Relaxed structures: Cu3SbSe4

In Cu3SbSe4, a fraction x of the Cu atoms was replaced by Au. Every composition used one cell of 8 atoms with 3 of these sites, and the atoms and the lattice relaxed.

Cu2AuSbSe4 (I-42m), relaxed in PBEsol (our DFT code) (doubtful: two programs disagree under PBEsol):
{"group": "I-42m", "cell": {"a": 5.742, "c": 11.375}, "sites": [["Au", "2a", 0, 0, 0], ["Cu", "4d", 0, 0.5, 0.25], ["Sb", "2b", 0, 0, 0.5], ["Se", "8i", 0.2447, 0.2447, 0.8587]]}

Cu2AuSbSe4 (I-42m), relaxed in vdW-DF2 (VASP):
{"group": "I-42m", "cell": {"a": 6.058, "c": 12.01}, "sites": [["Au", "2a", 0, 0, 0], ["Cu", "4d", 0, 0.5, 0.25], ["Sb", "2b", 0, 0, 0.5], ["Se", "8i", 0.2476, 0.2476, 0.8596]]}

Cu2AuSbSe4 (I-42m), relaxed in HSE06 (our DFT code):
{"group": "I-42m", "cell": {"a": 5.848, "c": 11.305}, "sites": [["Au", "2a", 0, 0, 0], ["Cu", "4d", 0, 0.5, 0.25], ["Sb", "2b", 0, 0, 0.5], ["Se", "8i", 0.2451, 0.2451, 0.3638]]}

Cu2AuSbSe4 (I-42m), relaxed in HISS (our DFT code):
{"group": "I-42m", "cell": {"a": 5.831, "c": 11.24}, "sites": [["Au", "2a", 0, 0, 0], ["Cu", "4d", 0, 0.5, 0.25], ["Sb", "2b", 0, 0, 0.5], ["Se", "8i", 0.2431, 0.2431, 0.365]]}

CuAu2SbSe4 (I-4), relaxed in PBEsol (our DFT code):
{"group": "I-4", "cell": {"a": 5.88, "c": 11.494}, "sites": [["Au", "2a", 0, 0, 0], ["Au", "2c", 0, 0.5, 0.25], ["Cu", "2d", 0, 0.5, 0.75], ["Sb", "2b", 0, 0, 0.5], ["Se", "8g", 0.2294, 0.2566, 0.8644]]}

CuAu2SbSe4 (I-4), relaxed in HSE06 (our DFT code):
{"group": "I-4", "cell": {"a": 5.941, "c": 11.565}, "sites": [["Au", "2a", 0, 0, 0], ["Au", "2c", 0, 0.5, 0.25], ["Cu", "2d", 0, 0.5, 0.75], ["Sb", "2b", 0, 0, 0.5], ["Se", "8g", 0.2331, 0.7427, 0.6304]]}

Au3SbSe4 (I-42m), unstable to distortion according to a learned potential, relaxed in vdW-DF2 (VASP):
{"group": "I-42m", "cell": {"a": 6.304, "c": 12.498}, "sites": [["Au", "2a", 0, 0, 0], ["Au", "4d", 0, 0.5, 0.25], ["Sb", "2b", 0, 0, 0.5], ["Se", "8i", 0.2454, 0.2454, 0.8723]]}
